Relaxed structures: HfZr2Zn3

In HfZr2Zn3, every Zn atom was replaced by Li, Mg, Ag or Hg. Each began in the structure of HfZr2Zn3, and the atoms and the lattice relaxed within its symmetry.

HfZr2Zn3 (I4/mmm), relaxed in r2SCAN (VASP):
{"group": "I4/mmm", "cell": {"a": 4.676, "c": 19.873}, "sites": [["Hf", "4e", 0, 0, 0.3339], ["Zn", "4d", 0, 0.5, 0.25], ["Zn", "8g", 0, 0.5, 0.0848], ["Zr", "2a", 0, 0, 0], ["Zr", "2b", 0, 0, 0.5], ["Zr", "4e", 0, 0, 0.168]]}

HfZr2Zn3 (I4/mmm), relaxed in PBEsol (GPAW):
{"group": "I4/mmm", "cell": {"a": 4.638, "c": 19.665}, "sites": [["Hf", "4e", 0, 0, 0.3339], ["Zn", "4d", 0, 0.5, 0.25], ["Zn", "8g", 0, 0.5, 0.0844], ["Zr", "2a", 0, 0, 0], ["Zr", "2b", 0, 0, 0.5], ["Zr", "4e", 0, 0, 0.1678]]}

HfZr2Li3 (I4/mmm), relaxed in PBEsol (GPAW):
{"group": "I4/mmm", "cell": {"a": 4.674, "c": 19.976}, "sites": [["Hf", "4e", 0, 0, 0.333], ["Li", "4d", 0, 0.5, 0.25], ["Li", "8g", 0, 0.5, 0.0841], ["Zr", "2a", 0, 0, 0], ["Zr", "2b", 0, 0, 0.5], ["Zr", "4e", 0, 0, 0.1685]]}

HfZr2Mg3 (I4/mmm), relaxed in PBEsol (GPAW):
{"group": "I4/mmm", "cell": {"a": 4.898, "c": 20.945}, "sites": [["Hf", "4e", 0, 0, 0.3338], ["Mg", "4d", 0, 0.5, 0.25], ["Mg", "8g", 0, 0.5, 0.0838], ["Zr", "2a", 0, 0, 0], ["Zr", "2b", 0, 0, 0.5], ["Zr", "4e", 0, 0, 0.1677]]}

HfZr2Ag3 (I4/mmm), relaxed in PBEsol (GPAW):
{"group": "I4/mmm", "cell": {"a": 4.202, "c": 25.544}, "sites": [["Ag", "4d", 0, 0.5, 0.25], ["Ag", "8g", 0, 0.5, 0.084], ["Hf", "4e", 0, 0, 0.3336], ["Zr", "2a", 0, 0, 0], ["Zr", "2b", 0, 0, 0.5], ["Zr", "4e", 0, 0, 0.1674]]}

HfZr2Hg3 (I4/mmm), relaxed in PBEsol (GPAW):
{"group": "I4/mmm", "cell": {"a": 4.889, "c": 20.815}, "sites": [["Hf", "4e", 0, 0, 0.3338], ["Hg", "4d", 0, 0.5, 0.25], ["Hg", "8g", 0, 0.5, 0.0843], ["Zr", "2a", 0, 0, 0], ["Zr", "2b", 0, 0, 0.5], ["Zr", "4e", 0, 0, 0.1677]]}

HfZr2Hg3 (I4/mmm), held on the lattice of HfZr2Zn3, relaxed in r2SCAN (VASP):
{"group": "I4/mmm", "cell": {"a": 4.676, "c": 19.873}, "sites": [["Hf", "4e", 0, 0, 0.3336], ["Hg", "4d", 0, 0.5, 0.25], ["Hg", "8g", 0, 0.5, 0.0844], ["Zr", "2a", 0, 0, 0], ["Zr", "2b", 0, 0, 0.5], ["Zr", "4e", 0, 0, 0.1675]]}

HfZr2Hg3 (I4/mmm), held on the lattice of HfZr2Zn3, relaxed in PBEsol (GPAW):
{"group": "I4/mmm", "cell": {"a": 4.638, "c": 19.666}, "sites": [["Hf", "4e", 0, 0, 0.3337], ["Hg", "4d", 0, 0.5, 0.25], ["Hg", "8g", 0, 0.5, 0.084], ["Zr", "2a", 0, 0, 0], ["Zr", "2b", 0, 0, 0.5], ["Zr", "4e", 0, 0, 0.1673]]}
